Relaxed structures: Zr4GaSb

In Zr4GaSb, one Ga atom in 4 was replaced by Al, Zn or Hg. All runs used one cell of 24 atoms, in which the atoms and the lattice relaxed.

Zr4GaSb (P4/mcc), relaxed in r2SCAN:
{"group": "P4/mcc", "cell": {"a": 6.766, "c": 5.65}, "sites": [["Ga", "2a", 0, 0, 0.25], ["Sb", "2c", 0.5, 0.5, 0.25], ["Zr", "8m", 0.1448, 0.339, 0]]}

Zr4GaSb (P4/mcc), relaxed in PBEsol:
{"group": "P4/mcc", "cell": {"a": 6.673, "c": 5.622}, "sites": [["Ga", "2a", 0, 0, 0.25], ["Sb", "2c", 0.5, 0.5, 0.25], ["Zr", "8m", 0.1444, 0.3394, 0]]}

Al substituting for Ga in Zr4GaSb (P4/mcc), 1 in 4, relaxed in r2SCAN:
{"group": "I422", "cell": {"a": 9.584, "c": 11.303}, "sites": [["Al", "2a", 0, 0, 0], ["Ga", "2b", 0, 0, 0.5], ["Ga", "4e", 0, 0, 0.2471], ["Sb", "4c", 0, 0.5, 0], ["Sb", "4d", 0, 0.5, 0.25], ["Zr", "16k", 0.0962, 0.2415, 0.625], ["Zr", "16k", 0.0985, 0.2433, 0.1255]]}

Al substituting for Ga in Zr4GaSb (P4/mcc), 1 in 4, relaxed in PBEsol:
{"group": "I422", "cell": {"a": 9.454, "c": 11.243}, "sites": [["Al", "2a", 0, 0, 0], ["Ga", "2b", 0, 0, 0.5], ["Ga", "4e", 0, 0, 0.2474], ["Sb", "4c", 0, 0.5, 0], ["Sb", "4d", 0, 0.5, 0.25], ["Zr", "16k", 0.0966, 0.2415, 0.6249], ["Zr", "16k", 0.099, 0.2433, 0.1256]]}

Zn substituting for Ga in Zr4GaSb (P4/mcc), 1 in 4, relaxed in r2SCAN:
{"group": "I422", "cell": {"a": 9.546, "c": 11.334}, "sites": [["Ga", "2b", 0, 0, 0.5], ["Ga", "4e", 0, 0, 0.2494], ["Sb", "4c", 0, 0.5, 0], ["Sb", "4d", 0, 0.5, 0.25], ["Zn", "2a", 0, 0, 0], ["Zr", "16k", 0.0972, 0.2416, 0.6247], ["Zr", "16k", 0.0972, 0.2416, 0.1253]]}

Zn substituting for Ga in Zr4GaSb (P4/mcc), 1 in 4, relaxed in PBEsol:
{"group": "I422", "cell": {"a": 9.418, "c": 11.27}, "sites": [["Ga", "2b", 0, 0, 0.5], ["Ga", "4e", 0, 0, 0.2494], ["Sb", "4c", 0, 0.5, 0], ["Sb", "4d", 0, 0.5, 0.25], ["Zn", "2a", 0, 0, 0], ["Zr", "16k", 0.0976, 0.2415, 0.1252], ["Zr", "16k", 0.0977, 0.2417, 0.6247]]}

Hg substituting for Ga in Zr4GaSb (P4/mcc), 1 in 4, relaxed in r2SCAN:
{"group": "I422", "cell": {"a": 9.594, "c": 11.374}, "sites": [["Ga", "2b", 0, 0, 0.5], ["Ga", "4e", 0, 0, 0.2531], ["Hg", "2a", 0, 0, 0], ["Sb", "4c", 0, 0.5, 0], ["Sb", "4d", 0, 0.5, 0.25], ["Zr", "16k", 0.0962, 0.242, 0.6249], ["Zr", "16k", 0.0993, 0.2449, 0.1294]]}

Hg substituting for Ga in Zr4GaSb (P4/mcc), 1 in 4, relaxed in PBEsol:
{"group": "I422", "cell": {"a": 9.464, "c": 11.314}, "sites": [["Ga", "2b", 0, 0, 0.5], ["Ga", "4e", 0, 0, 0.2527], ["Hg", "2a", 0, 0, 0], ["Sb", "4c", 0, 0.5, 0], ["Sb", "4d", 0, 0.5, 0.25], ["Zr", "16k", 0.0965, 0.242, 0.6247], ["Zr", "16k", 0.0998, 0.2449, 0.1292]]}
